Relaxed structures: TiSi2

A uniaxial stress strained TiSi2 along [010]. Positive strain is tensile. The atoms and the rest of the lattice relaxed, so that the only stress is the imposed one.

TiSi2 (Cmcm), -1.5% uniaxial strain along [010], relaxed in PBEsol (VASP):
{"group": "Cmcm", "cell": {"a": 3.529, "b": 13.147, "c": 3.563}, "sites": [["Si", "4c", 0, 0.2497, 0.75], ["Si", "4c", 0, 0.4392, 0.25], ["Ti", "4c", 0, 0.1017, 0.25]]}

TiSi2 (Cmcm), -0.75% uniaxial strain along [010], relaxed in PBEsol (VASP):
{"group": "Cmcm", "cell": {"a": 3.523, "b": 13.247, "c": 3.559}, "sites": [["Si", "4c", 0, 0.2497, 0.75], ["Si", "4c", 0, 0.4396, 0.25], ["Ti", "4c", 0, 0.1021, 0.25]]}

TiSi2 (Cmcm), +0.75% uniaxial strain along [010], relaxed in PBEsol (VASP):
{"group": "Cmcm", "cell": {"a": 3.512, "b": 13.447, "c": 3.553}, "sites": [["Si", "4c", 0, 0.2497, 0.75], ["Si", "4c", 0, 0.4404, 0.25], ["Ti", "4c", 0, 0.1029, 0.25]]}

TiSi2 (Cmcm), +1.5% uniaxial strain along [010], relaxed in PBEsol (VASP):
{"group": "Cmcm", "cell": {"a": 3.507, "b": 13.547, "c": 3.55}, "sites": [["Si", "4c", 0, 0.2497, 0.75], ["Si", "4c", 0, 0.4408, 0.25], ["Ti", "4c", 0, 0.1033, 0.25]]}

TiSi2 (Cmcm), +1.5% uniaxial strain along [010], other dimensions held, relaxed in PBEsol (VASP):
{"group": "Cmcm", "cell": {"a": 3.518, "b": 13.547, "c": 3.556}, "sites": [["Si", "4c", 0, 0.2498, 0.75], ["Si", "4c", 0, 0.4407, 0.25], ["Ti", "4c", 0, 0.1032, 0.25]]}
